Relaxed structures: NiRh2S4

In NiRh2S4, one S atom in 16 was replaced by P, As or Br. All runs used one cell of 28 atoms, in which the atoms and the lattice relaxed.

NiRh2S4 (I41/amd), relaxed in r2SCAN:
{"group": "I4_1/amd", "origin": 2, "cell": {"a": 6.828, "c": 9.684}, "sites": [["Ni", "4a", 0, 0.25, 0.875], ["Rh", "8d", 0, 0, 0.5], ["S", "16h", 0, 0.0093, 0.2555]]}

P substituting for S in NiRh2S4 (I41/amd), 1 in 16, relaxed in r2SCAN:
28
Lattice="4.8501 4.8501 0.0367 4.8044 -4.8044 0 -0.0368 -0.0368 -9.6625" pbc="T T T"
Rh 1.177 1.177 -8.457
S 8.471 1.151 -8.473
S 5.956 3.667 -8.473
Rh 3.593 3.593 -8.415
S 6.019 -1.261 -8.345
S 3.543 1.215 -8.345
Ni 7.178 2.373 -7.246
P 3.559 -1.246 -6.072
S 1.233 1.233 -6.069
Rh 5.875 -1.185 -5.97
Rh 3.619 1.071 -5.97
S 3.558 3.558 -6.045
S 5.978 1.174 -5.931
Ni 4.795 4.795 -4.814
Rh 3.653 -1.151 -3.764
S 3.569 -3.524 -3.591
S 1.28 -1.235 -3.591
S 6.012 -1.111 -3.619
S 3.693 1.207 -3.619
Rh 6.04 1.236 -3.573
Ni 2.433 2.433 -2.385
S 3.583 -1.222 -1.259
Rh 3.62 -3.592 -1.214
Rh 1.212 -1.185 -1.214
S 6.1 1.296 -1.213
S 1.177 1.177 -1.146
S 3.696 3.696 -1.115
Ni 4.826 0.021 0.001

P substituting for S in NiRh2S4 (I41/amd), 1 in 16, relaxed in PBEsol:
28
Lattice="4.8187 4.8187 0.0521 4.7505 -4.7505 0 -0.0522 -0.0522 -9.5697" pbc="T T T"
S 8.384 1.131 -8.382
Rh 1.155 1.155 -8.367
S 5.882 3.634 -8.382
Rh 3.542 3.542 -8.331
S 5.934 -1.251 -8.247
S 3.5 1.183 -8.247
Ni 7.093 2.342 -7.182
P 3.494 -1.257 -6.038
S 1.217 1.217 -6.001
S 3.5 3.5 -5.97
Rh 5.799 -1.152 -5.881
Rh 3.598 1.048 -5.881
S 5.925 1.175 -5.85
Ni 4.751 4.751 -4.761
Rh 3.642 -1.108 -3.734
S 3.54 -3.474 -3.571
S 1.276 -1.21 -3.571
S 5.971 -1.072 -3.561
S 3.678 1.22 -3.561
Rh 6.005 1.254 -3.515
Ni 2.416 2.416 -2.341
S 3.546 -1.205 -1.273
Rh 3.575 -3.565 -1.21
Rh 1.186 -1.175 -1.21
S 6.046 1.295 -1.175
S 1.168 1.168 -1.128
S 3.664 3.664 -1.094
Ni 4.775 0.025 0.002

As substituting for S in NiRh2S4 (I41/amd), 1 in 16, relaxed in r2SCAN:
28
Lattice="4.8601 4.8601 0.0398 4.8199 -4.8199 0 -0.0398 -0.0398 -9.6894" pbc="T T T"
S 8.487 1.131 -8.514
Rh 1.176 1.176 -8.48
S 5.951 3.667 -8.514
S 6.036 -1.278 -8.369
S 3.542 1.216 -8.369
Rh 3.597 3.597 -8.435
Ni 7.131 2.311 -7.331
As 3.554 -1.266 -6.104
S 1.24 1.24 -6.092
S 3.591 3.591 -6.067
Rh 5.979 -1.196 -5.98
Rh 3.623 1.159 -5.98
S 5.975 1.155 -5.951
Ni 4.82 4.82 -4.815
Rh 3.671 -1.149 -3.68
S 3.576 -3.536 -3.597
S 1.283 -1.244 -3.597
S 6.028 -1.124 -3.628
S 3.696 1.209 -3.628
Rh 6.051 1.231 -3.584
Ni 2.44 2.44 -2.379
Rh 3.627 -3.606 -1.22
Rh 1.214 -1.193 -1.22
S 3.586 -1.234 -1.241
S 6.112 1.292 -1.221
S 1.175 1.175 -1.149
S 3.702 3.702 -1.118
Ni 4.84 0.02 0.012

As substituting for S in NiRh2S4 (I41/amd), 1 in 16, relaxed in PBEsol:
28
Lattice="4.8317 4.8317 0.0596 4.7636 -4.7636 0 -0.0597 -0.0597 -9.5968" pbc="T T T"
Rh 1.148 1.148 -8.389
S 8.397 1.109 -8.421
S 5.872 3.634 -8.421
S 5.944 -1.269 -8.263
S 3.495 1.18 -8.263
Rh 3.542 3.542 -8.346
Ni 7.041 2.277 -7.268
As 3.479 -1.285 -6.078
S 1.222 1.222 -6.021
S 3.528 3.528 -5.987
Rh 5.886 -1.16 -5.88
Rh 3.604 1.122 -5.88
S 5.922 1.159 -5.866
Ni 4.775 4.775 -4.76
Rh 3.664 -1.1 -3.669
S 3.544 -3.483 -3.579
S 1.281 -1.22 -3.579
S 5.991 -1.081 -3.561
S 3.682 1.228 -3.561
Rh 6.016 1.252 -3.524
Ni 2.425 2.425 -2.329
S 3.552 -1.212 -1.257
Rh 3.582 -3.573 -1.218
Rh 1.19 -1.181 -1.218
S 6.059 1.296 -1.181
S 1.167 1.167 -1.128
S 3.675 3.675 -1.09
Ni 4.791 0.027 0.016

Br substituting for S in NiRh2S4 (I41/amd), 1 in 16, relaxed in r2SCAN:
28
Lattice="4.8747 4.8747 0.031 4.8412 -4.8412 0 -0.031 -0.031 -9.7258" pbc="T T T"
Ni 4.834 -0.007 -9.697
S 8.521 1.127 -8.566
S 5.968 3.68 -8.566
Rh 1.177 1.177 -8.495
Rh 3.62 3.62 -8.509
S 6.094 -1.282 -8.436
S 3.559 1.253 -8.436
Ni 7.122 2.28 -7.425
Br 3.59 -1.251 -6.088
S 1.253 1.253 -6.125
S 3.616 3.616 -6.103
Rh 6.17 -1.198 -6.038
S 5.981 1.14 -6
Rh 3.644 1.329 -6.038
Ni 0.011 0.011 -4.842
S 6.025 -1.141 -3.665
S 3.7 1.184 -3.665
S 3.577 -3.583 -3.585
S 1.258 -1.265 -3.585
Rh 6.081 1.24 -3.631
Rh 3.66 -1.181 -3.511
Ni 2.442 2.442 -2.39
S 6.127 1.285 -1.252
Rh 3.636 -3.638 -1.217
Rh 1.204 -1.205 -1.217
S 3.593 -1.248 -1.231
S 1.17 1.17 -1.153
S 3.701 3.701 -1.153

Br substituting for S in NiRh2S4 (I41/amd), 1 in 16, relaxed in PBEsol:
28
Lattice="4.8336 4.8336 0.0332 4.7925 -4.7925 0 -0.0333 -0.0333 -9.6346" pbc="T T T"
Ni 4.79 -0.003 -9.598
S 8.437 1.123 -8.484
S 5.915 3.644 -8.484
S 6.033 -1.272 -8.36
Rh 1.16 1.16 -8.421
S 3.52 1.241 -8.36
Rh 3.587 3.587 -8.411
Ni 7.066 2.274 -7.335
S 1.237 1.237 -6.075
Br 3.558 -1.234 -6.027
Rh 6.123 -1.191 -5.984
Rh 3.601 1.331 -5.984
S 3.6 3.6 -6.039
S 5.918 1.126 -5.946
Ni 0.01 0.01 -4.802
S 3.532 -3.552 -3.554
S 1.241 -1.26 -3.554
S 5.963 -1.135 -3.632
S 3.657 1.171 -3.632
Rh 6.017 1.224 -3.601
Rh 3.619 -1.174 -3.472
Ni 2.424 2.424 -2.366
Rh 3.601 -3.59 -1.206
Rh 1.202 -1.191 -1.206
S 3.563 -1.229 -1.207
S 6.07 1.277 -1.24
S 1.162 1.162 -1.15
S 3.672 3.672 -1.138
